Ta2WMoP4 (Pmm2)

The starting structure is that of MoP (P-6m2), with 1/2 of the Mo replaced by Ta and 1/4 of the Mo replaced by W in one ordered arrangement.

The geometry is from r2SCAN (VASP, 450 eV cutoff) under symmetry constraints. Values from the machine-learned potential PET-OMAD-S follow a separate relaxation.

Computing times, on virtual CPUs of a shared Intel Xeon server
Method | k-points | One run
r2SCAN (VASP) | 12×6×7 | not given
r2SCAN (GPAW) | 12×6×7 | 5.7 min on 8 CPUs
SCAN (VASP) | 12×6×7 | not given
PET-OMAD-S | n/a | under 1 s on 1 CPU
One run is the wall time to compute the 8-atom cell from scratch, at fixed geometry with those k-points, plus any analysis of its bands, orbitals and charges, which differs between methods.

The formation energy's elemental references include orthorhombic P. The density of states is a broadened average over interpolated bands, and can be 20% or more from the value at the Fermi level itself. The k-mesh alone can make changes of about 3% in the density of states, so its trend here is hardly resolved.

Property | r2SCAN | PET-OMAD-S
Formation energy (eV/atom) | −0.756 | −0.809
Volume per atom (Å³) | 15.10 | 14.75
Bulk modulus (GPa) | n/a | 213
Density of states at E_F (states/eV per atom) | 0.43 | n/a

It has no band gap in r2SCAN, and the states at the Fermi level are mainly Ta d, Mo d and W d.

At 0 K, PET-OMAD-S finds no imaginary vibration in a supercell of 16 atoms.

The crystal is orthorhombic (Pmm2). Its primitive cell in POSCAR format:
Ta2WMoP4
1.0
3.2735 0 0
0 6.5025 0
0 0 5.6738
P Mo Ta W
4 1 2 1
Direct
0.5 0.2442 0.8335
0.5 0.7558 0.8335
0 0.2428 0.333
0 0.7572 0.333
0 0 0.9995
0 0.5 0.9995
0.5 0.5 0.5007
0.5 0 0.5007